Relaxed structures: NaTlS3

One point defect at a time was put into NaTlS3: Tl vacancy; S-on-Tl antisite. The perfect cell has 30 atoms. Its lattice was held, and the atoms relaxed.

NaTlS3 (Cm), relaxed in PBEsol (our DFT code):
{"group": "Cm", "cell": {"a": 8.643, "b": 7.011, "c": 4.284, "beta": 107.99}, "sites": [["Na", "2a", 0.0033, 0, 0.9857], ["S", "2a", 0.2371, 0.5, 0.3731], ["S", "4b", 0.2647, 0.2601, 0.1015], ["Tl", "2a", 0.4418, 0, 0.6609]]}

NaTlS3 (Cm), relaxed in LDA (CP2K):
{"group": "Cm", "cell": {"a": 8.462, "b": 6.963, "c": 4.157, "beta": 107.06}, "sites": [["Na", "2a", 0.0062, 0, 0.9711], ["S", "2a", 0.234, 0.5, 0.3829], ["S", "4b", 0.2672, 0.26, 0.1044], ["Tl", "2a", 0.437, 0, 0.66]]}

A neutral Tl vacancy in NaTlS3 (Cm), 30-atom cell, relaxed in PBEsol (our DFT code):
29
Lattice="-2.8594 0 8.0775 8.6395 0 0.2271 -4.3198 10.516 -0.1135" pbc="T T T"
Na -0.02 7.127 0.154
Na 4.299 3.389 0.267
Tl -0.077 3.476 1.343
Tl 4.243 7.04 1.457
S 1.408 0 2.458
S 1.316 7.131 2.704
S 5.635 3.385 2.817
S -3.544 8.851 3.459
S 0.775 1.665 3.573
S 0.757 5.317 3.583
S 5.076 5.199 3.697
Na -1.481 6.995 4.041
S 0.839 8.625 4.062
Na 7.187 0 4.176
S 5.159 1.891 4.176
Na 2.839 3.521 4.154
Tl 2.761 0 5.437
Tl -1.357 3.521 5.48
Tl 2.963 6.995 5.593
S -0.168 0 6.637
S -0.068 6.867 6.586
S 4.252 3.649 6.7
S -0.628 8.639 7.515
S 3.691 1.877 7.628
S -4.993 8.819 7.615
S -0.673 1.697 7.728
S -0.676 5.33 7.89
S 3.643 5.186 8.004
Na 5.722 0 8.193

A neutral Tl vacancy in NaTlS3 (Cm), 30-atom cell, relaxed in r2SCAN (VASP):
29
Lattice="-3.0215 0 8.5063 8.6457 0 0.0679 -4.3229 10.6117 -0.034" pbc="T T T"
Na 4.322 3.396 0.211
Na -0.001 7.216 0.177
Tl -0.084 3.506 1.417
Tl 4.239 7.106 1.451
S 1.327 0 2.65
S 5.554 3.426 2.843
S 1.231 7.186 2.809
S 0.699 1.665 3.732
S 5.031 5.229 3.737
S 0.708 5.383 3.703
S -3.624 8.947 3.698
S 0.763 8.693 4.132
Na 7.108 0 4.219
S 5.086 1.918 4.166
Na 2.804 3.564 4.295
Na -1.519 7.048 4.261
Tl 2.666 0 5.667
Tl -1.487 3.565 5.764
Tl 2.835 7.047 5.798
S -0.342 0 6.929
S 4.077 3.674 6.997
S -0.246 6.938 6.963
S 3.542 1.902 7.918
S -0.781 8.71 7.884
S -0.802 1.68 8.03
S -5.125 8.931 7.996
S -0.833 5.399 8.243
S 3.49 5.212 8.277
Na 5.611 0 8.525

A neutral Tl vacancy in NaTlS3 (Cm), 30-atom cell, relaxed in LDA (CP2K):
29
Lattice="-2.722 0 7.8549 8.4565 0 0.3029 -4.2282 10.4445 -0.1515" pbc="T T T"
Na -0.069 7.071 0.168
Na 4.159 3.374 0.319
Tl -0.041 3.476 1.333
Tl 4.187 6.969 1.484
S 1.49 0 2.362
S 1.337 7.066 2.606
S 5.565 3.379 2.758
S -3.424 8.795 3.317
S 0.805 1.649 3.468
S 0.759 5.282 3.535
S 4.987 5.163 3.686
S 0.857 8.59 3.917
Na -1.443 6.962 3.963
S 5.085 1.854 4.069
Na 2.785 3.482 4.115
Na 7.077 0 4.188
Tl 2.784 0 5.347
Tl -1.244 3.472 5.327
Tl 2.984 6.973 5.478
S 0.023 6.859 6.395
S -0.063 0 6.474
S 4.251 3.586 6.547
S -0.566 8.596 7.358
S -4.844 8.755 7.399
S 3.662 1.849 7.51
S -0.616 1.69 7.551
S -0.61 5.294 7.654
S 3.618 5.15 7.806
Na 5.63 0 8.131

A neutral S-on-Tl antisite in NaTlS3 (Cm), 30-atom cell, relaxed in PBEsol (our DFT code):
30
Lattice="-2.8594 0 8.0775 8.6395 0 0.2271 -4.3198 10.516 -0.1135" pbc="T T T"
Na -0.075 7.486 0.337
Na 8.47 0.125 0.536
Tl 0.016 3.529 1.259
Tl 4 7.179 1.566
S 5.71 3.611 2.335
S 5.286 0.193 2.367
S -2.842 10.421 2.503
S 1.314 5.912 2.797
S 1.021 7.971 2.991
S 0.68 1.63 3.494
S 5.139 1.855 3.501
S 5.073 5.051 3.667
S -3.498 8.789 3.672
Na -1.435 6.93 4.003
Na 2.817 3.336 4.18
Na 2.869 10.305 4.202
S 0.681 4.991 4.553
Tl 2.761 0.085 5.527
Tl -1.685 3.457 5.496
Tl 2.979 6.944 5.562
S -0.051 7.24 6.485
S -0.171 0.131 6.66
S 4.119 3.829 6.835
S -0.852 5.598 7.526
S -5.165 8.914 7.465
S -0.664 8.886 7.592
S -0.777 1.776 7.8
S 3.614 2.071 7.801
Na 1.244 3.699 7.98
S 3.537 5.474 8.041
